Relaxed structures: Ba3TiO5

In Ba3TiO5, every Ba atom was replaced by Ca, Sr or Pb. Each began in the structure of Ba3TiO5, and the atoms and the lattice relaxed within its symmetry.

Ba3TiO5 (I4/mcm), relaxed in PBEsol (GPAW):
{"group": "I4/mcm", "cell": {"a": 7.258, "c": 11.844}, "sites": [["Ba", "4a", 0, 0, 0.25], ["Ba", "8h", 0.1782, 0.3218, 0], ["O", "4c", 0, 0, 0], ["O", "16l", 0.1403, 0.3597, 0.3432], ["Ti", "4b", 0, 0.5, 0.25]]}

Pb3TiO5 (I4/mcm), held on the lattice of Ba3TiO5, relaxed in PBEsol (GPAW):
{"group": "I4/mcm", "cell": {"a": 7.258, "c": 11.844}, "sites": [["O", "4c", 0, 0, 0], ["O", "16l", 0.1451, 0.3549, 0.34], ["Pb", "4a", 0, 0, 0.25], ["Pb", "8h", 0.2207, 0.2793, 0], ["Ti", "4b", 0, 0.5, 0.25]]}
